Relaxed structures: ScInN2

A uniaxial stress strained ScInN2 along [001]. Positive strain is tensile. Indices refer to the conventional cell of the ordered crystal (C2/m). On the cubic axes of the simpler crystal in which Sc and In aren't told apart, [001] is of the type <211>. The atoms and the rest of the lattice relaxed, so that the only stress is the imposed one.

ScInN2 (C2/m), relaxed in r2SCAN (VASP):
{"group": "C2/m", "cell": {"a": 10.762, "b": 3.252, "c": 5.604, "beta": 99.36}, "sites": [["In", "4i", 0.1257, 0.5, 0.8721], ["N", "2a", 0, 0, 0], ["N", "2d", 0, 0.5, 0.5], ["N", "4i", 0.2467, 0.5, 0.2603], ["Sc", "4i", 0.1244, 0, 0.3734]]}

ScInN2 (C2/m), -1.2% uniaxial strain along [001], relaxed in r2SCAN (VASP):
{"group": "C2/m", "cell": {"a": 10.791, "b": 3.263, "c": 5.537, "beta": 99.43}, "sites": [["In", "4i", 0.1256, 0.5, 0.8725], ["N", "2a", 0, 0, 0], ["N", "2d", 0, 0.5, 0.5], ["N", "4i", 0.2465, 0.5, 0.2601], ["Sc", "4i", 0.1245, 0, 0.3736]]}

ScInN2 (C2/m), -1.2% uniaxial strain along [001], relaxed in PBEsol (Quantum ESPRESSO):
{"group": "C2/m", "cell": {"a": 10.715, "b": 3.241, "c": 5.497, "beta": 99.24}, "sites": [["In", "4i", 0.1257, 0.5, 0.872], ["N", "2a", 0, 0, 0], ["N", "2d", 0, 0.5, 0.5], ["N", "4i", 0.246, 0.5, 0.2618], ["Sc", "4i", 0.1245, 0, 0.3736]]}

ScInN2 (C2/m), +1.2% uniaxial strain along [001], relaxed in r2SCAN (VASP):
{"group": "C2/m", "cell": {"a": 10.733, "b": 3.242, "c": 5.671, "beta": 99.24}, "sites": [["In", "4i", 0.1258, 0.5, 0.8715], ["N", "2a", 0, 0, 0], ["N", "2d", 0, 0.5, 0.5], ["N", "4i", 0.247, 0.5, 0.2606], ["Sc", "4i", 0.1243, 0, 0.3732]]}

ScInN2 (C2/m), +1.2% uniaxial strain along [001], relaxed in PBEsol (Quantum ESPRESSO):
{"group": "C2/m", "cell": {"a": 10.654, "b": 3.22, "c": 5.63, "beta": 99.08}, "sites": [["In", "4i", 0.1258, 0.5, 0.8708], ["N", "2a", 0, 0, 0], ["N", "2d", 0, 0.5, 0.5], ["N", "4i", 0.2466, 0.5, 0.2624], ["Sc", "4i", 0.1243, 0, 0.3731]]}

ScInN2 (C2/m), +2.4% uniaxial strain along [001], relaxed in r2SCAN (VASP):
{"group": "C2/m", "cell": {"a": 10.703, "b": 3.232, "c": 5.738, "beta": 99.05}, "sites": [["In", "4i", 0.1258, 0.5, 0.8708], ["N", "2a", 0, 0, 0], ["N", "2d", 0, 0.5, 0.5], ["N", "4i", 0.2473, 0.5, 0.261], ["Sc", "4i", 0.1243, 0, 0.373]]}

ScInN2 (C2/m), +2.4% uniaxial strain along [001], relaxed in PBEsol (Quantum ESPRESSO):
{"group": "C2/m", "cell": {"a": 10.622, "b": 3.21, "c": 5.697, "beta": 98.9}, "sites": [["In", "4i", 0.1258, 0.5, 0.87], ["N", "2a", 0, 0, 0], ["N", "2d", 0, 0.5, 0.5], ["N", "4i", 0.2469, 0.5, 0.2628], ["Sc", "4i", 0.1242, 0, 0.3729]]}

ScInN2 (C2/m), +2.4% uniaxial strain along [001], other dimensions held, relaxed in r2SCAN (VASP):
{"group": "C2/m", "cell": {"a": 10.77, "b": 3.252, "c": 5.738, "beta": 99.58}, "sites": [["In", "4i", 0.1258, 0.5, 0.8714], ["N", "2a", 0, 0, 0], ["N", "2d", 0, 0.5, 0.5], ["N", "4i", 0.247, 0.5, 0.2607], ["Sc", "4i", 0.1242, 0, 0.373]]}

ScInN2 (C2/m), +2.4% uniaxial strain along [001], other dimensions held, relaxed in PBEsol (Quantum ESPRESSO):
{"group": "C2/m", "cell": {"a": 10.691, "b": 3.23, "c": 5.697, "beta": 99.41}, "sites": [["In", "4i", 0.1258, 0.5, 0.8706], ["N", "2a", 0, 0, 0], ["N", "2d", 0, 0.5, 0.5], ["N", "4i", 0.2467, 0.5, 0.2626], ["Sc", "4i", 0.1242, 0, 0.373]]}
